Relaxed structures: VSn3S3Se5

In VSn3S3Se5, every V atom was replaced by Nb, Ta or W. Each began in the structure of VSn3S3Se5, and the atoms and the lattice relaxed within its symmetry.

VSn3S3Se5 (Pm), spin-polarized, relaxed in rev-vdW-DF2 (VASP):
{"group": "Pm", "cell": {"a": 5.992, "b": 3.708, "c": 13.076, "beta": 92.26}, "sites": [["S", "1a", 0.2523, 0, 0.6784], ["S", "1b", 0.2298, 0.5, 0.9049], ["S", "1b", 0.786, 0.5, 0.605], ["Se", "1a", 0.2494, 0, 0.1642], ["Se", "1a", 0.7177, 0, 0.3367], ["Se", "1a", 0.7786, 0, 0.8065], ["Se", "1b", 0.2652, 0.5, 0.4236], ["Se", "1b", 0.7063, 0.5, 0.078], ["Sn", "1a", 0.9685, 0, 0.9929], ["Sn", "1a", 0.9944, 0, 0.5087], ["Sn", "1b", 0.9855, 0.5, 0.252], ["V", "1b", 0.0664, 0.5, 0.7493]]}

VSn3S3Se5 (Pm), spin-polarized, relaxed in r2SCAN+rVV10 (VASP):
{"group": "Pm", "cell": {"a": 6.108, "b": 3.687, "c": 12.918, "beta": 90.97}, "sites": [["S", "1a", 0.2365, 0, 0.6774], ["S", "1b", 0.2238, 0.5, 0.9071], ["S", "1b", 0.7812, 0.5, 0.5981], ["Se", "1a", 0.2529, 0, 0.1631], ["Se", "1a", 0.7348, 0, 0.3371], ["Se", "1a", 0.7655, 0, 0.8149], ["Se", "1b", 0.2591, 0.5, 0.4237], ["Se", "1b", 0.7307, 0.5, 0.0789], ["Sn", "1a", 0.987, 0, 0.9919], ["Sn", "1a", 0.9957, 0, 0.5087], ["Sn", "1b", 0.9956, 0.5, 0.2512], ["V", "1b", 0.0371, 0.5, 0.7479]]}

NbSn3S3Se5 (Pm), relaxed in r2SCAN+rVV10 (VASP):
{"group": "Pm", "cell": {"a": 6.147, "b": 3.705, "c": 13.188, "beta": 91.35}, "sites": [["Nb", "1b", 0.0607, 0.5, 0.7496], ["S", "1a", 0.2566, 0, 0.6685], ["S", "1b", 0.2239, 0.5, 0.9116], ["S", "1b", 0.7896, 0.5, 0.5991], ["Se", "1a", 0.2397, 0, 0.1664], ["Se", "1a", 0.7294, 0, 0.3365], ["Se", "1a", 0.7756, 0, 0.814], ["Se", "1b", 0.2538, 0.5, 0.4195], ["Se", "1b", 0.7189, 0.5, 0.0824], ["Sn", "1a", 0.9705, 0, 0.9976], ["Sn", "1a", 0.9944, 0, 0.5031], ["Sn", "1b", 0.9869, 0.5, 0.2517]]}

TaSn3S3Se5 (Pm), relaxed in r2SCAN+rVV10 (VASP):
{"group": "Pm", "cell": {"a": 6.155, "b": 3.696, "c": 13.212, "beta": 91.22}, "sites": [["S", "1a", 0.2465, 0, 0.6724], ["S", "1b", 0.2241, 0.5, 0.9083], ["S", "1b", 0.7874, 0.5, 0.5976], ["Se", "1a", 0.247, 0, 0.1663], ["Se", "1a", 0.7351, 0, 0.3358], ["Se", "1a", 0.7657, 0, 0.8163], ["Se", "1b", 0.2583, 0.5, 0.4199], ["Se", "1b", 0.7254, 0.5, 0.083], ["Sn", "1a", 0.9777, 0, 0.9976], ["Sn", "1a", 0.9979, 0, 0.5022], ["Sn", "1b", 0.9931, 0.5, 0.2511], ["Ta", "1b", 0.0417, 0.5, 0.7494]]}

WSn3S3Se5 (Pm), unstable to distortion according to a learned potential, relaxed in r2SCAN+rVV10 (VASP):
{"group": "Pm", "cell": {"a": 6.117, "b": 3.672, "c": 13.229, "beta": 92.03}, "sites": [["S", "1a", 0.246, 0, 0.6713], ["S", "1b", 0.2216, 0.5, 0.9059], ["S", "1b", 0.7936, 0.5, 0.5992], ["Se", "1a", 0.243, 0, 0.1674], ["Se", "1a", 0.7302, 0, 0.3362], ["Se", "1a", 0.7794, 0, 0.81], ["Se", "1b", 0.2583, 0.5, 0.4215], ["Se", "1b", 0.7169, 0.5, 0.0824], ["Sn", "1a", 0.9691, 0, 0.9987], ["Sn", "1a", 0.9964, 0, 0.5034], ["Sn", "1b", 0.9903, 0.5, 0.2529], ["W", "1b", 0.0554, 0.5, 0.7511]]}
